Orthorhombic LiGa2As2 from first principles

This crystal was modelled from CdAl2Bi2 (Cmmm; itself made from InSn4 by substitution) by replacing Al by Ga, then replacing Bi by As, then replacing Cd by Li.

The geometry is from LDA (420 eV cutoff) under symmetry constraints. Values from the machine-learned potential PET-OMAD-S follow a separate relaxation.

Computing times, on virtual CPUs of a shared Intel Xeon (Granite Rapids) server
Method | k-points | One run
LDA | 14×10×10 | 2.1 min on 1 CPU
PET-OMAD-S | n/a | under 1 s on 1 CPU
One run is the wall time to compute the 5-atom cell from scratch, at fixed geometry with those k-points, plus any analysis of its bands, orbitals and charges, which differs between methods.

The cell's proportions changed by 89% as it relaxed. A machine-learned potential finds that this structure, once disturbed, distorts and gains at least 129 meV per atom. The density of states is a broadened average over interpolated bands, and can be 20% or more from the value at the Fermi level itself. In a related crystal, the density of states at E_F still moved on a denser k-mesh.

The crystal is orthorhombic (Cmmm). Its primitive cell in POSCAR format:
LiGa2As2
1.0
0 0 -2.7329
-4.8428 0 0
-2.4214 6.6536 0
Ga Li As
2 1 2
Direct
0 0.398 0.2041
0 0.602 0.7959
0 0 0
0 0.8091 0.3818
0 0.1909 0.6182

At 0 K, PET-OMAD-S finds it unstable against strain.

Property | Method and value
Formation energy (eV/atom) | LDA gives −0.024, PET-OMAD-S gives −0.047
Volume per atom (Å³) | LDA gives 17.61, PET-OMAD-S gives 18.16
Density of states at E_F (states/eV per atom) | LDA gives 0.42

It has no band gap in LDA, and the states at the Fermi level are mainly Ga p and As p.